Relaxed structures: InGa3Se4

Biaxial strain was applied to InGa3Se4 in the (0001) plane. Positive strain is tensile. The atoms and the rest of the lattice relaxed, so that the only stress is the imposed one.

InGa3Se4 (P3m1), relaxed in PBEsol+D3 (GPAW):
{"group": "P3m1", "cell": {"a": 3.8, "c": 15.75}, "sites": [["Ga", "1a", 0, 0, 0.4135], ["Ga", "1b", "1/3", "2/3", 0.0779], ["Ga", "1b", "1/3", "2/3", 0.9241], ["In", "1a", 0, 0, 0.5772], ["Se", "1a", 0, 0, 0.1508], ["Se", "1a", 0, 0, 0.8515], ["Se", "1c", "2/3", "1/3", 0.3404], ["Se", "1c", "2/3", "1/3", 0.6647]]}

InGa3Se4 (P3m1), relaxed in LDA (SIESTA):
{"group": "P3m1", "cell": {"a": 3.797, "c": 15.665}, "sites": [["Ga", "1a", 0, 0, 0.4129], ["Ga", "1b", "1/3", "2/3", 0.0778], ["Ga", "1b", "1/3", "2/3", 0.9242], ["In", "1a", 0, 0, 0.5774], ["Se", "1a", 0, 0, 0.1514], ["Se", "1a", 0, 0, 0.8508], ["Se", "1c", "2/3", "1/3", 0.339], ["Se", "1c", "2/3", "1/3", 0.6666]]}

InGa3Se4 (P3m1), -0.5% biaxial strain in the (0001) plane, relaxed in PBE+D3(BJ) (VASP):
{"group": "P3m1", "cell": {"a": 3.814, "c": 16.109}, "sites": [["Ga", "1a", 0, 0, 0.4138], ["Ga", "1b", "1/3", "2/3", 0.0769], ["Ga", "1b", "1/3", "2/3", 0.9251], ["In", "1a", 0, 0, 0.5764], ["Se", "1a", 0, 0, 0.149], ["Se", "1a", 0, 0, 0.8533], ["Se", "1c", "2/3", "1/3", 0.3415], ["Se", "1c", "2/3", "1/3", 0.6639]]}

InGa3Se4 (P3m1), -0.5% biaxial strain in the (0001) plane, relaxed in PBEsol+D3 (GPAW):
{"group": "P3m1", "cell": {"a": 3.781, "c": 15.811}, "sites": [["Ga", "1a", 0, 0, 0.4138], ["Ga", "1b", "1/3", "2/3", 0.0776], ["Ga", "1b", "1/3", "2/3", 0.9244], ["In", "1a", 0, 0, 0.5768], ["Se", "1a", 0, 0, 0.1508], ["Se", "1a", 0, 0, 0.8515], ["Se", "1c", "2/3", "1/3", 0.3404], ["Se", "1c", "2/3", "1/3", 0.6647]]}

InGa3Se4 (P3m1), -1% biaxial strain in the (0001) plane, relaxed in PBEsol+D3 (GPAW):
{"group": "P3m1", "cell": {"a": 3.762, "c": 15.872}, "sites": [["Ga", "1a", 0, 0, 0.4141], ["Ga", "1b", "1/3", "2/3", 0.0773], ["Ga", "1b", "1/3", "2/3", 0.9247], ["In", "1a", 0, 0, 0.5765], ["Se", "1a", 0, 0, 0.1508], ["Se", "1a", 0, 0, 0.8514], ["Se", "1c", "2/3", "1/3", 0.3404], ["Se", "1c", "2/3", "1/3", 0.6647]]}

InGa3Se4 (P3m1), -1.5% biaxial strain in the (0001) plane, relaxed in PBE+D3(BJ) (VASP):
{"group": "P3m1", "cell": {"a": 3.775, "c": 16.207}, "sites": [["Ga", "1a", 0, 0, 0.4144], ["Ga", "1b", "1/3", "2/3", 0.0764], ["Ga", "1b", "1/3", "2/3", 0.9256], ["In", "1a", 0, 0, 0.5758], ["Se", "1a", 0, 0, 0.1491], ["Se", "1a", 0, 0, 0.8531], ["Se", "1c", "2/3", "1/3", 0.3414], ["Se", "1c", "2/3", "1/3", 0.6642]]}

InGa3Se4 (P3m1), -1.5% biaxial strain in the (0001) plane, relaxed in PBEsol+D3 (GPAW):
{"group": "P3m1", "cell": {"a": 3.743, "c": 15.932}, "sites": [["Ga", "1a", 0, 0, 0.4144], ["Ga", "1b", "1/3", "2/3", 0.077], ["Ga", "1b", "1/3", "2/3", 0.925], ["In", "1a", 0, 0, 0.5761], ["Se", "1a", 0, 0, 0.1508], ["Se", "1a", 0, 0, 0.8514], ["Se", "1c", "2/3", "1/3", 0.3405], ["Se", "1c", "2/3", "1/3", 0.6648]]}

InGa3Se4 (P3m1), -1.5% biaxial strain in the (0001) plane, relaxed in LDA (SIESTA):
{"group": "P3m1", "cell": {"a": 3.74, "c": 15.853}, "sites": [["Ga", "1a", 0, 0, 0.4138], ["Ga", "1b", "1/3", "2/3", 0.0769], ["Ga", "1b", "1/3", "2/3", 0.9252], ["In", "1a", 0, 0, 0.5762], ["Se", "1a", 0, 0, 0.1514], ["Se", "1a", 0, 0, 0.8509], ["Se", "1c", "2/3", "1/3", 0.3392], ["Se", "1c", "2/3", "1/3", 0.6664]]}

InGa3Se4 (P3m1), -1.5% biaxial strain in the (0001) plane, other dimensions held, relaxed in PBE+D3(BJ) (VASP):
{"group": "P3m1", "cell": {"a": 3.775, "c": 16.059}, "sites": [["Ga", "1a", 0, 0, 0.4137], ["Ga", "1b", "1/3", "2/3", 0.077], ["Ga", "1b", "1/3", "2/3", 0.9251], ["In", "1a", 0, 0, 0.5763], ["Se", "1a", 0, 0, 0.1502], ["Se", "1a", 0, 0, 0.8521], ["Se", "1c", "2/3", "1/3", 0.3402], ["Se", "1c", "2/3", "1/3", 0.6653]]}

InGa3Se4 (P3m1), -1.5% biaxial strain in the (0001) plane, other dimensions held, relaxed in PBEsol+D3 (GPAW):
{"group": "P3m1", "cell": {"a": 3.743, "c": 15.75}, "sites": [["Ga", "1a", 0, 0, 0.4137], ["Ga", "1b", "1/3", "2/3", 0.0777], ["Ga", "1b", "1/3", "2/3", 0.9242], ["In", "1a", 0, 0, 0.5769], ["Se", "1a", 0, 0, 0.1521], ["Se", "1a", 0, 0, 0.85], ["Se", "1c", "2/3", "1/3", 0.339], ["Se", "1c", "2/3", "1/3", 0.6664]]}
